Relaxed structures: TiH2

Shear strain was applied to TiH2 between [001] and [110]. The strain is the decrease of the right angle between them, in hundredths of a radian. Only the atoms relaxed in the strained cells.

TiH2 (I4/mmm), +1.12% shear strain between [001] and [110], relaxed in PBEsol (our DFT code):
{"group": "C2/m", "cell": {"a": 4.14, "b": 4.492, "c": 3.037, "beta": 132.32}, "sites": [["H", "4h", 0, 0.2517, 0.5], ["Ti", "2a", 0, 0, 0]]}

TiH2 (I4/mmm), +1.12% shear strain between [001] and [110], relaxed in r2SCAN (our DFT code):
{"group": "C2/m", "cell": {"a": 4.164, "b": 4.522, "c": 3.056, "beta": 132.29}, "sites": [["H", "4h", 0, 0.2516, 0.5], ["Ti", "2a", 0, 0, 0]]}

TiH2 (I4/mmm), +1.12% shear strain between [001] and [110], relaxed in LDA (SIESTA):
{"group": "C2/m", "cell": {"a": 4.135, "b": 4.445, "c": 3.018, "beta": 132.58}, "sites": [["H", "4h", 0, 0.2518, 0.5], ["Ti", "2a", 0, 0, 0]]}

TiH2 (I4/mmm), +2.25% shear strain between [001] and [110], relaxed in PBEsol (our DFT code):
{"group": "C2/m", "cell": {"a": 4.14, "b": 4.492, "c": 3.02, "beta": 131.97}, "sites": [["H", "4h", 0, 0.2535, 0.5], ["Ti", "2a", 0, 0, 0]]}

TiH2 (I4/mmm), +2.25% shear strain between [001] and [110], relaxed in r2SCAN (our DFT code):
{"group": "C2/m", "cell": {"a": 4.164, "b": 4.522, "c": 3.039, "beta": 131.94}, "sites": [["H", "4h", 0, 0.2532, 0.5], ["Ti", "2a", 0, 0, 0]]}

TiH2 (I4/mmm), +2.25% shear strain between [001] and [110], relaxed in LDA (SIESTA):
{"group": "C2/m", "cell": {"a": 4.135, "b": 4.445, "c": 3.001, "beta": 132.24}, "sites": [["H", "4h", 0, 0.2537, 0.5], ["Ti", "2a", 0, 0, 0]]}

TiH2 (I4/mmm), +3.38% shear strain between [001] and [110], relaxed in PBEsol (our DFT code):
{"group": "C2/m", "cell": {"a": 4.14, "b": 4.492, "c": 3.003, "beta": 131.62}, "sites": [["H", "4h", 0, 0.2552, 0.5], ["Ti", "2a", 0, 0, 0]]}

TiH2 (I4/mmm), +3.38% shear strain between [001] and [110], relaxed in RPBE (VASP):
{"group": "C2/m", "cell": {"a": 4.247, "b": 4.557, "c": 3.062, "beta": 131.94}, "sites": [["H", "4h", 0, 0.2548, 0.5], ["Ti", "2a", 0, 0, 0]]}

TiH2 (I4/mmm), +3.38% shear strain between [001] and [110], relaxed in r2SCAN (our DFT code):
{"group": "C2/m", "cell": {"a": 4.165, "b": 4.522, "c": 3.022, "beta": 131.59}, "sites": [["H", "4h", 0, 0.2547, 0.5], ["Ti", "2a", 0, 0, 0]]}

TiH2 (I4/mmm), +3.38% shear strain between [001] and [110], relaxed in LDA (SIESTA):
{"group": "C2/m", "cell": {"a": 4.135, "b": 4.445, "c": 2.984, "beta": 131.89}, "sites": [["H", "4h", 0, 0.2555, 0.5], ["Ti", "2a", 0, 0, 0]]}
